Crystal record: TiFeP (F-43m)

TiFeP was derived from TiFeSb (F-43m) by replacing Sb by P.

VASP relaxed the cell in PBE, with PBE PAW potentials (P, Ti_sv, Fe), a 450 eV cutoff, Gaussian smearing of 0.1 eV. That geometry also served for r2SCAN (GPAW) and PBEsol (ABINIT). A copy was also relaxed with the machine-learned potential MACE-MPA-0.

Computing times, on virtual CPUs of a shared server
Method | k-points | One run
PBE (VASP) | 10×10×10 | not given
PBEsol (ABINIT) | 10×10×10 | 4.4 min on 2 CPUs
r2SCAN (GPAW) | 10×10×10 | not given
MACE-MPA-0 | n/a | under 1 s on 1 CPU
One run is the wall time to compute the 3-atom cell from scratch, at fixed geometry with those k-points, plus any analysis of its bands, orbitals and charges, which differs between methods.

The density of states is a broadened average over interpolated bands, and can be 20% or more from the value at the Fermi level itself. The formation energy's elemental references include orthorhombic P. Bulk TiFeP was computed with parallel spins. At its relaxed geometry under PBE, the lower of two antiparallel starts ends within 15 meV per magnetic atom, so the true order is left open.

The crystal is cubic, F-43m (No. 216), with a = 5.483 Å. Its sites are Ti 4a (0, 0, 0); Fe 4d (1/4, 1/4, 3/4); P 4b (0, 0, 1/2).

Formation energy (eV/atom): PBE gives −0.704, MACE-MPA-0 gives −0.658
Spin moment per atom (μB): PBE gives 0.28, r2SCAN gives 0.33, PBEsol gives 0.00
Volume per atom (Å³): PBE gives 13.73, MACE-MPA-0 gives 13.74
Bulk modulus (GPa): PBE gives 157, MACE-MPA-0 gives 194
Density of states at E_F (states/eV per atom): PBE gives 1.28, r2SCAN gives 0.43, PBEsol gives 1.61
Shear modulus (GPa): PBE gives 69, MACE-MPA-0 gives 42
Debye temperature from elasticity (K): PBE gives 497, MACE-MPA-0 gives 394
Highest phonon at Γ (cm⁻¹): PBE gives 294, MACE-MPA-0 gives 274

It has no band gap in PBE, and the states at the Fermi level are mainly Fe d and Ti d.

At 0 K, PBE finds no imaginary vibration at the zone centre.